Relaxed structures: Pd7InSb2As2

In Pd7InSb2As2, one As atom in 8 was replaced by P or Ga. All runs used one cell of 48 atoms, in which the atoms and the lattice relaxed.

Pd7InSb2As2 (C2/m), relaxed in PBEsol:
{"group": "C2/m", "cell": {"a": 5.479, "b": 5.48, "c": 15.375, "beta": 100.18}, "sites": [["As", "4i", 0.1165, 0, 0.2349], ["In", "2b", 0, 0.5, 0], ["Pd", "2a", 0, 0, 0], ["Pd", "4i", 0.198, 0, 0.3962], ["Pd", "8j", 0.1815, 0.25, 0.8619], ["Sb", "4i", 0.2133, 0.5, 0.4275]]}

P substituting for As in Pd7InSb2As2 (C2/m), 1 in 8, relaxed in r2SCAN:
48
Lattice="-7.8102 0.0009 -0.0032 -0.0009 7.8102 0.0032 1.9461 1.9461 -15.1547" pbc="T T T"
Pd -5.864 1.947 -15.149
Pd -1.96 1.947 -15.139
In -3.91 3.901 -15.145
In -0.009 3.901 -15.141
Pd -5.864 5.851 -15.139
Pd -1.96 5.851 -15.139
In -3.91 7.802 -15.141
In -0.009 7.802 -15.138
Pd -3.906 1.947 -13.049
Pd -0.013 1.946 -13.047
Pd -5.864 3.905 -13.049
Pd -1.96 3.92 -13.006
Pd -3.891 5.851 -13.006
Pd -0.029 5.851 -13.004
Pd -5.865 7.798 -13.047
Pd -1.96 7.782 -13.004
P -1.961 5.851 -11.688
As -5.865 1.946 -11.598
As -1.96 1.946 -11.585
As -5.865 5.851 -11.585
Pd -1.957 5.854 -9.311
Pd -5.862 1.949 -9.143
Pd -1.957 1.948 -9.13
Pd -5.863 5.854 -9.13
Sb -3.906 3.906 -8.701
Sb -0.011 3.904 -8.699
Sb -3.907 7.801 -8.699
Sb -0.011 7.8 -8.696
Sb -1.954 5.857 -6.584
Sb -5.859 1.952 -6.477
Sb -1.954 1.952 -6.465
Sb -5.859 5.857 -6.465
Pd -3.901 3.911 -6.025
Pd -0.01 3.91 -6.024
Pd -3.901 7.802 -6.024
Pd -0.01 7.801 -6.021
As -3.902 3.909 -3.555
As -0.001 3.908 -3.554
As -3.903 7.81 -3.554
As -0.002 7.809 -3.551
Pd -3.905 1.953 -2.095
Pd 0 1.953 -2.094
Pd -5.858 3.906 -2.095
Pd -1.952 3.906 -2.089
Pd -3.905 5.859 -2.089
Pd -0.001 5.858 -2.088
Pd -5.858 7.811 -2.094
Pd -1.953 7.81 -2.088

P substituting for As in Pd7InSb2As2 (C2/m), 1 in 8, relaxed in PBEsol:
48
Lattice="-7.7458 0.0008 -0.0039 -0.0008 7.7458 0.0039 1.9286 1.9286 -15.0722" pbc="T T T"
Pd -5.817 1.93 -15.067
Pd -1.945 1.93 -15.057
In -3.879 3.868 -15.062
In -0.01 3.867 -15.059
Pd -5.817 5.802 -15.057
Pd -1.945 5.801 -15.056
In -3.879 7.736 -15.059
In -0.01 7.736 -15.055
Pd -3.876 1.929 -12.981
Pd -0.015 1.928 -12.978
Pd -5.818 3.871 -12.981
Pd -5.818 7.732 -12.978
Pd -1.945 3.884 -12.94
Pd -3.862 5.801 -12.94
Pd -0.029 5.801 -12.938
Pd -1.946 7.718 -12.938
P -1.946 5.801 -11.622
As -5.819 1.928 -11.527
As -1.946 1.928 -11.513
As -5.819 5.801 -11.513
Pd -1.942 5.805 -9.272
Pd -5.814 1.932 -9.098
Pd -1.942 1.931 -9.085
Pd -5.816 5.804 -9.085
Sb -3.873 3.873 -8.656
Sb -0.012 3.872 -8.654
Sb -3.875 7.735 -8.654
Sb -0.012 7.735 -8.651
Sb -1.939 5.808 -6.549
Sb -5.811 1.935 -6.439
Sb -1.938 1.935 -6.426
Sb -5.812 5.808 -6.426
Pd -3.868 3.879 -5.985
Pd -0.011 3.878 -5.984
Pd -3.868 7.736 -5.984
Pd -0.011 7.735 -5.981
As -3.87 3.877 -3.543
As 0 3.876 -3.542
As -3.87 7.746 -3.542
As -0.001 7.746 -3.539
Pd -3.872 1.938 -2.081
Pd 0 1.938 -2.079
Pd -5.809 3.874 -2.081
Pd -1.936 3.874 -2.074
Pd -3.873 5.811 -2.074
Pd 0 5.81 -2.073
Pd -5.809 7.747 -2.079
Pd -1.937 7.746 -2.073

Ga substituting for As in Pd7InSb2As2 (C2/m), 1 in 8, relaxed in r2SCAN:
48
Lattice="-7.811 0.0004 -0.0033 -0.0004 7.811 0.0033 1.9462 1.9462 -15.2263" pbc="T T T"
In -3.907 3.905 -15.216
In -0.014 3.905 -15.214
In -3.907 7.798 -15.214
In -0.013 7.798 -15.21
Pd -3.915 1.947 -13.13
Pd -0.002 1.947 -13.127
Pd -5.864 3.897 -13.13
Pd -1.958 3.91 -13.14
Pd -3.901 5.853 -13.14
Pd -0.017 5.852 -13.137
Pd -5.864 7.809 -13.127
Pd -1.959 7.795 -13.137
As -5.864 1.947 -11.667
As -1.961 1.947 -11.68
As -5.864 5.851 -11.68
Ga -1.96 5.851 -11.548
Pd -5.86 1.951 -9.195
Pd -1.953 1.951 -9.195
Pd -5.86 5.858 -9.195
Pd -1.952 5.859 -9.09
Sb -3.901 3.91 -8.72
Sb -0.007 3.913 -8.722
Sb -3.899 7.805 -8.722
Sb -0.006 7.806 -8.718
Sb -5.863 1.949 -6.521
Sb -1.955 1.95 -6.522
Sb -5.862 5.856 -6.522
Sb -1.958 5.854 -6.405
Pd -3.91 3.901 -6.039
Pd -0.003 3.904 -6.04
Pd -3.908 7.809 -6.04
Pd -0.004 7.807 -6.037
As -3.906 3.905 -3.57
As -0.002 3.905 -3.573
As -3.906 7.809 -3.573
As -0.003 7.808 -3.568
Pd -3.908 1.951 -2.116
Pd -0.003 1.951 -2.108
Pd -5.86 3.903 -2.116
Pd -1.955 3.904 -2.113
Pd -3.907 5.856 -2.113
Pd -0.003 5.855 -2.104
Pd -5.86 7.809 -2.108
Pd -1.956 7.808 -2.104
Pd -3.906 3.906 -0.013
Pd -0.002 3.905 -0.024
Pd -3.906 7.81 -0.024
Pd 0 7.811 -0.013

Ga substituting for As in Pd7InSb2As2 (C2/m), 1 in 8, relaxed in PBEsol:
48
Lattice="-7.7457 0.0003 -0.0045 -0.0003 7.7457 0.0045 1.9276 1.9276 -15.1468" pbc="T T T"
In -3.877 3.869 -15.141
In -0.015 3.869 -15.139
In -3.877 7.731 -15.139
In -0.014 7.732 -15.134
Pd -3.885 1.928 -13.067
Pd -0.005 1.928 -13.064
Pd -5.818 3.861 -13.067
Pd -1.944 3.874 -13.077
Pd -3.872 5.802 -13.077
Pd -0.018 5.801 -13.072
Pd -5.818 7.741 -13.064
Pd -1.945 7.728 -13.072
As -5.818 1.928 -11.599
As -1.947 1.928 -11.612
As -5.818 5.799 -11.612
Ga -1.948 5.798 -11.474
Pd -5.813 1.933 -9.155
Pd -1.938 1.934 -9.157
Pd -5.812 5.808 -9.157
Pd -1.939 5.807 -9.032
Sb -3.872 3.874 -8.676
Sb -0.007 3.878 -8.677
Sb -3.868 7.739 -8.677
Sb -0.007 7.739 -8.673
Sb -5.815 1.931 -6.486
Sb -1.939 1.934 -6.488
Sb -5.812 5.807 -6.488
Sb -1.943 5.803 -6.362
Pd -3.88 3.866 -6.002
Pd -0.002 3.87 -6.001
Pd -3.876 7.744 -6.001
Pd -0.005 7.741 -5.997
As -3.873 3.873 -3.561
As -0.001 3.873 -3.562
As -3.873 7.745 -3.562
As -0.002 7.744 -3.557
Pd -3.875 1.935 -2.101
Pd -0.002 1.936 -2.094
Pd -5.811 3.871 -2.101
Pd -1.938 3.872 -2.099
Pd -3.874 5.808 -2.099
Pd -0.003 5.807 -2.09
Pd -5.81 7.744 -2.094
Pd -1.939 7.743 -2.09
Pd -3.873 3.873 -0.014
Pd -0.002 3.873 -0.021
Pd -3.873 7.744 -0.021
Pd 0 7.746 -0.012
